Computed properties of InAlGa4PAs5 (Cm)

This crystal was modelled from InAl5PAs5 (Cm; itself made from AlAs by substitution) by replacing 80% of the Al by Ga in an ordered pattern.

Method
The geometry is from r2SCAN (VASP, 450 eV cutoff) under symmetry constraints. Single-point runs followed with the hybrid PBE0@PBE (GPAW). Values from PBEsol (VASP) follow a separate relaxation.

Computing times, on virtual CPUs of a shared Intel Xeon server
Method | k-points | One run
r2SCAN (VASP) | 6×3×6 | not given
PBEsol (VASP) | 6×3×6 | not given
TPSS (VASP) | 6×3×6 | not given
PBE0@PBE (GPAW) | 3×2×3 | 3 min on 2 CPUs
One run is the wall time to compute the 12-atom cell from scratch, at fixed geometry with those k-points, plus any analysis of its bands, orbitals and charges, which differs between methods.

The formation energy's elemental references include orthorhombic P.

Structure
Monoclinic, Cm (No. 8), with a = 17.585 Å, b = 4.038 Å, c = 8.073 Å, β = 103.3°
Ga 2a (0.0011, 0, 0.001), 2a (0.6645, 0, 0.336), 2a (0.3325, 0, 0.667), 2a (0.6649, 0, 0.829)
Al 2a (0.9992, 0, 0.498)
P 2a (0.9267, 0, 0.212)
As 2a (0.2466, 0, 0.382), 2a (0.5805, 0, 0.541), 2a (0.9160, 0, 0.709), 2a (0.2464, 0, 0.865), 2a (0.5840, 0, 0.041)
In 2a (0.3376, 0, 0.169)

Stability
At 0 K, the machine-learned potential PET-OMat-S finds no imaginary vibration in a supercell of 24 atoms.

Properties
Property | r2SCAN | PBE0@PBE | PBEsol
Band gap (eV) | 1.00 | 1.93 | 0.52
Formation energy (eV/atom) | −0.471 | n/a | −0.315
Volume per atom (Å³) | 23.25 | n/a | 23.15
Harmonic-mean electron mass (m_e) | 0.068 | n/a | 0.039
Harmonic-mean hole mass (m_e) | 0.15 | n/a | 0.10

In r2SCAN the gap is direct; the valence edge is mainly As p; the conduction edge is mainly Ga s and As s.